Relaxed structures: HfZrN2

In HfZrN2, every Zr atom was replaced by Ti or Nb. Each began in the structure of HfZrN2, and the atoms and the lattice relaxed within its symmetry.

HfTiN2 (P4/mmm), relaxed in PBE (CP2K):
{"group": "P4/mmm", "cell": {"a": 3.12, "c": 4.402}, "sites": [["Hf", "1a", 0, 0, 0], ["N", "1b", 0, 0, 0.5], ["N", "1c", 0.5, 0.5, 0], ["Ti", "1d", 0.5, 0.5, 0.5]]}

HfNbN2 (P4/mmm), unstable to distortion according to a learned potential, relaxed in PBEsol (Quantum ESPRESSO):
{"group": "P4/mmm", "cell": {"a": 3.137, "c": 4.444}, "sites": [["Hf", "1a", 0, 0, 0], ["N", "1b", 0, 0, 0.5], ["N", "1c", 0.5, 0.5, 0], ["Nb", "1d", 0.5, 0.5, 0.5]]}

HfNbN2 (P4/mmm), unstable to distortion according to a learned potential, relaxed in PBE (VASP):
{"group": "P4/mmm", "cell": {"a": 3.175, "c": 4.5}, "sites": [["Hf", "1a", 0, 0, 0], ["N", "1b", 0, 0, 0.5], ["N", "1c", 0.5, 0.5, 0], ["Nb", "1d", 0.5, 0.5, 0.5]]}

HfTiN2 (P4/mmm), held on the lattice of HfZrN2, relaxed in PBEsol (Quantum ESPRESSO):
{"group": "P4/mmm", "cell": {"a": 3.198, "c": 4.527}, "sites": [["Hf", "1a", 0, 0, 0], ["N", "1b", 0, 0, 0.5], ["N", "1c", 0.5, 0.5, 0], ["Ti", "1d", 0.5, 0.5, 0.5]]}

HfTiN2 (P4/mmm), held on the lattice of HfZrN2, relaxed in r2SCAN (VASP):
{"group": "P4/mmm", "cell": {"a": 3.215, "c": 4.554}, "sites": [["Hf", "1a", 0, 0, 0], ["N", "1b", 0, 0, 0.5], ["N", "1c", 0.5, 0.5, 0], ["Ti", "1d", 0.5, 0.5, 0.5]]}

HfTiN2 (P4/mmm), held on the lattice of HfZrN2, relaxed in PBE (CP2K):
{"group": "P4/mmm", "cell": {"a": 3.229, "c": 4.57}, "sites": [["Hf", "1a", 0, 0, 0], ["N", "1b", 0, 0, 0.5], ["N", "1c", 0.5, 0.5, 0], ["Ti", "1d", 0.5, 0.5, 0.5]]}
